Relaxed structures: C30H12O4

Hydrostatic pressure was applied to C30H12O4. The atoms and the lattice relaxed at each pressure.

C30H12O4 (P-1), at 2 GPa, relaxed in rVV10 (our DFT code):
{"group": "P-1", "cell": {"a": 8.65, "b": 9.216, "c": 11.503, "alpha": 77.67, "beta": 74.53, "gamma": 65.34}, "sites": [["C", "2i", 0.0157, 0.9014, 0.4167], ["C", "2i", 0.0313, 0.8037, 0.3336], ["C", "2i", 0.0739, 0.1211, 0.4606], ["C", "2i", 0.0901, 0.0197, 0.3763], ["C", "2i", 0.1149, 0.6603, 0.9272], ["C", "2i", 0.1261, 0.8126, 0.2148], ["C", "2i", 0.1331, 0.5675, 0.8385], ["C", "2i", 0.1339, 0.333, 0.5158], ["C", "2i", 0.1443, 0.2401, 0.4242], ["C", "2i", 0.1701, 0.787, 0.8962], ["C", "2i", 0.1815, 0.0345, 0.2551], ["C", "2i", 0.2004, 0.9257, 0.1771], ["C", "2i", 0.2088, 0.6015, 0.7194], ["C", "2i", 0.2299, 0.2647, 0.2989], ["C", "2i", 0.2508, 0.1595, 0.2152], ["C", "2i", 0.2525, 0.8221, 0.7756], ["C", "2i", 0.2741, 0.7253, 0.6857], ["C", "2i", 0.2785, 0.0664, 0.823], ["C", "2i", 0.2948, 0.3891, 0.2548], ["C", "2i", 0.3159, 0.9512, 0.7401], ["C", "2i", 0.337, 0.1818, 0.0937], ["C", "2i", 0.3614, 0.7552, 0.5622], ["C", "2i", 0.3757, 0.409, 0.1346], ["C", "2i", 0.3785, 0.6688, 0.4681], ["C", "2i", 0.3975, 0.3046, 0.0534], ["C", "2i", 0.4084, 0.973, 0.6219], ["C", "2i", 0.4318, 0.8752, 0.5326], ["C", "2i", 0.459, 0.1899, 0.6745], ["C", "2i", 0.4665, 0.6953, 0.3517], ["C", "2i", 0.4777, 0.0963, 0.5874], ["H", "2i", 0.0519, 0.6371, 0.0205], ["H", "2i", 0.0876, 0.4693, 0.8617], ["H", "2i", 0.1374, 0.7318, 0.1538], ["H", "2i", 0.1466, 0.863, 0.9639], ["H", "2i", 0.2165, 0.5318, 0.6514], ["H", "2i", 0.2717, 0.9324, 0.0844], ["H", "2i", 0.2801, 0.4694, 0.3168], ["H", "2i", 0.321, 0.5801, 0.4866], ["H", "2i", 0.3493, 0.1057, 0.029], ["H", "2i", 0.423, 0.5061, 0.1033], ["H", "2i", 0.4585, 0.3205, 0.9582], ["H", "2i", 0.4801, 0.6279, 0.2802], ["O", "2i", 0.0464, 0.3051, 0.6344], ["O", "2i", 0.1756, 0.0851, 0.9201], ["O", "2i", 0.1955, 0.4346, 0.5025], ["O", "2i", 0.3657, 0.1729, 0.7892]]}

C30H12O4 (P-1), at 2 GPa, relaxed in r2SCAN+D3(BJ) (VASP):
{"group": "P-1", "cell": {"a": 8.617, "b": 9.153, "c": 11.427, "alpha": 77.5, "beta": 74.91, "gamma": 65.15}, "sites": [["C", "2i", 0.0149, 0.9015, 0.4169], ["C", "2i", 0.0303, 0.8036, 0.334], ["C", "2i", 0.074, 0.1212, 0.4606], ["C", "2i", 0.0893, 0.0196, 0.3766], ["C", "2i", 0.1153, 0.6617, 0.9265], ["C", "2i", 0.124, 0.8127, 0.2152], ["C", "2i", 0.1334, 0.3329, 0.5161], ["C", "2i", 0.1338, 0.5684, 0.8381], ["C", "2i", 0.1442, 0.24, 0.4245], ["C", "2i", 0.1704, 0.7884, 0.8953], ["C", "2i", 0.1799, 0.0346, 0.2557], ["C", "2i", 0.1983, 0.9259, 0.1776], ["C", "2i", 0.2091, 0.6025, 0.7192], ["C", "2i", 0.2298, 0.2646, 0.2997], ["C", "2i", 0.2498, 0.1594, 0.2163], ["C", "2i", 0.2529, 0.8232, 0.7752], ["C", "2i", 0.2746, 0.726, 0.6855], ["C", "2i", 0.2803, 0.0673, 0.8219], ["C", "2i", 0.2952, 0.3884, 0.2553], ["C", "2i", 0.3168, 0.9518, 0.7395], ["C", "2i", 0.3356, 0.181, 0.0949], ["C", "2i", 0.3617, 0.7552, 0.5621], ["C", "2i", 0.3759, 0.4077, 0.1354], ["C", "2i", 0.3781, 0.6689, 0.4682], ["C", "2i", 0.3969, 0.3033, 0.0544], ["C", "2i", 0.4088, 0.9731, 0.6216], ["C", "2i", 0.432, 0.8751, 0.5326], ["C", "2i", 0.4599, 0.1898, 0.6741], ["C", "2i", 0.4657, 0.6953, 0.3519], ["C", "2i", 0.4783, 0.0963, 0.5872], ["H", "2i", 0.0523, 0.6385, 0.0194], ["H", "2i", 0.0883, 0.4702, 0.8613], ["H", "2i", 0.1344, 0.7321, 0.1544], ["H", "2i", 0.1469, 0.8648, 0.9628], ["H", "2i", 0.2171, 0.5326, 0.6513], ["H", "2i", 0.2686, 0.9329, 0.0848], ["H", "2i", 0.281, 0.4684, 0.3174], ["H", "2i", 0.3205, 0.5803, 0.4865], ["H", "2i", 0.3476, 0.105, 0.0303], ["H", "2i", 0.424, 0.5042, 0.1042], ["H", "2i", 0.458, 0.3188, 0.9594], ["H", "2i", 0.4791, 0.628, 0.2805], ["O", "2i", 0.0477, 0.3045, 0.6337], ["O", "2i", 0.1775, 0.0865, 0.9189], ["O", "2i", 0.1947, 0.4351, 0.5028], ["O", "2i", 0.3672, 0.1724, 0.7882]]}

C30H12O4 (P-1), at 4 GPa, relaxed in rVV10 (our DFT code):
{"group": "P-1", "cell": {"a": 8.518, "b": 9.105, "c": 11.299, "alpha": 77.34, "beta": 75.14, "gamma": 64.28}, "sites": [["C", "2i", 0.0154, 0.9006, 0.4157], ["C", "2i", 0.0317, 0.8016, 0.3313], ["C", "2i", 0.0737, 0.122, 0.4599], ["C", "2i", 0.0896, 0.0199, 0.3746], ["C", "2i", 0.1171, 0.6546, 0.9305], ["C", "2i", 0.1289, 0.8089, 0.2117], ["C", "2i", 0.1338, 0.5624, 0.8401], ["C", "2i", 0.1342, 0.3347, 0.5163], ["C", "2i", 0.144, 0.2419, 0.4235], ["C", "2i", 0.1717, 0.7827, 0.8995], ["C", "2i", 0.1826, 0.0341, 0.2523], ["C", "2i", 0.2045, 0.9223, 0.1738], ["C", "2i", 0.2082, 0.5986, 0.7196], ["C", "2i", 0.2305, 0.2667, 0.297], ["C", "2i", 0.2522, 0.1599, 0.2125], ["C", "2i", 0.2534, 0.8195, 0.7778], ["C", "2i", 0.2747, 0.7226, 0.6864], ["C", "2i", 0.2749, 0.0676, 0.8257], ["C", "2i", 0.2962, 0.3915, 0.252], ["C", "2i", 0.316, 0.9499, 0.7423], ["C", "2i", 0.3403, 0.1805, 0.0898], ["C", "2i", 0.3625, 0.7526, 0.5616], ["C", "2i", 0.3785, 0.4101, 0.1306], ["C", "2i", 0.379, 0.6665, 0.4658], ["C", "2i", 0.4015, 0.3039, 0.0485], ["C", "2i", 0.409, 0.972, 0.623], ["C", "2i", 0.4328, 0.8736, 0.5325], ["C", "2i", 0.4579, 0.191, 0.6778], ["C", "2i", 0.4672, 0.6935, 0.348], ["C", "2i", 0.4773, 0.0969, 0.5889], ["H", "2i", 0.0556, 0.6298, 0.025], ["H", "2i", 0.0886, 0.4631, 0.8629], ["H", "2i", 0.142, 0.7259, 0.1506], ["H", "2i", 0.1479, 0.8596, 0.9681], ["H", "2i", 0.2138, 0.5301, 0.6502], ["H", "2i", 0.2792, 0.9266, 0.0809], ["H", "2i", 0.2817, 0.4725, 0.3148], ["H", "2i", 0.3206, 0.578, 0.4839], ["H", "2i", 0.3544, 0.1025, 0.0246], ["H", "2i", 0.4266, 0.5076, 0.0992], ["H", "2i", 0.4636, 0.3191, 0.9522], ["H", "2i", 0.4803, 0.6263, 0.2751], ["O", "2i", 0.0479, 0.3069, 0.6367], ["O", "2i", 0.1673, 0.0891, 0.9222], ["O", "2i", 0.1964, 0.4371, 0.5026], ["O", "2i", 0.3633, 0.174, 0.7934]]}

C30H12O4 (P-1), at 6 GPa, relaxed in rVV10 (our DFT code):
{"group": "P-1", "cell": {"a": 8.416, "b": 9.022, "c": 11.147, "alpha": 77.16, "beta": 75.69, "gamma": 63.59}, "sites": [["C", "2i", 0.0155, 0.9, 0.4146], ["C", "2i", 0.0314, 0.8007, 0.3294], ["C", "2i", 0.0734, 0.1229, 0.4601], ["C", "2i", 0.0892, 0.0205, 0.3738], ["C", "2i", 0.1177, 0.6519, 0.9329], ["C", "2i", 0.1305, 0.8065, 0.2093], ["C", "2i", 0.134, 0.5597, 0.8414], ["C", "2i", 0.1352, 0.3354, 0.5173], ["C", "2i", 0.1439, 0.2433, 0.4233], ["C", "2i", 0.1727, 0.7807, 0.902], ["C", "2i", 0.1827, 0.0344, 0.2506], ["C", "2i", 0.2062, 0.9206, 0.1718], ["C", "2i", 0.2076, 0.5965, 0.7198], ["C", "2i", 0.23, 0.269, 0.2958], ["C", "2i", 0.2525, 0.161, 0.2105], ["C", "2i", 0.254, 0.8176, 0.7793], ["C", "2i", 0.2745, 0.068, 0.8279], ["C", "2i", 0.2759, 0.7201, 0.6868], ["C", "2i", 0.2972, 0.3938, 0.2506], ["C", "2i", 0.3163, 0.949, 0.7442], ["C", "2i", 0.3424, 0.1807, 0.0871], ["C", "2i", 0.3636, 0.7507, 0.5612], ["C", "2i", 0.3792, 0.6649, 0.464], ["C", "2i", 0.3806, 0.4119, 0.1285], ["C", "2i", 0.404, 0.3047, 0.0456], ["C", "2i", 0.4094, 0.9712, 0.6242], ["C", "2i", 0.4335, 0.8726, 0.5323], ["C", "2i", 0.4576, 0.1918, 0.6799], ["C", "2i", 0.4676, 0.6919, 0.3453], ["C", "2i", 0.4769, 0.0973, 0.5901], ["H", "2i", 0.0565, 0.6265, 0.0283], ["H", "2i", 0.0885, 0.4599, 0.8638], ["H", "2i", 0.1449, 0.7219, 0.1479], ["H", "2i", 0.1485, 0.8583, 0.9712], ["H", "2i", 0.2119, 0.5289, 0.6492], ["H", "2i", 0.2832, 0.475, 0.3143], ["H", "2i", 0.2836, 0.9231, 0.0788], ["H", "2i", 0.3198, 0.5766, 0.4819], ["H", "2i", 0.3575, 0.1012, 0.0217], ["H", "2i", 0.4295, 0.5095, 0.0971], ["H", "2i", 0.4669, 0.3193, 0.9486], ["H", "2i", 0.4799, 0.6248, 0.2716], ["O", "2i", 0.0493, 0.3077, 0.6389], ["O", "2i", 0.1637, 0.0911, 0.9239], ["O", "2i", 0.198, 0.4384, 0.5028], ["O", "2i", 0.3631, 0.1749, 0.7964]]}
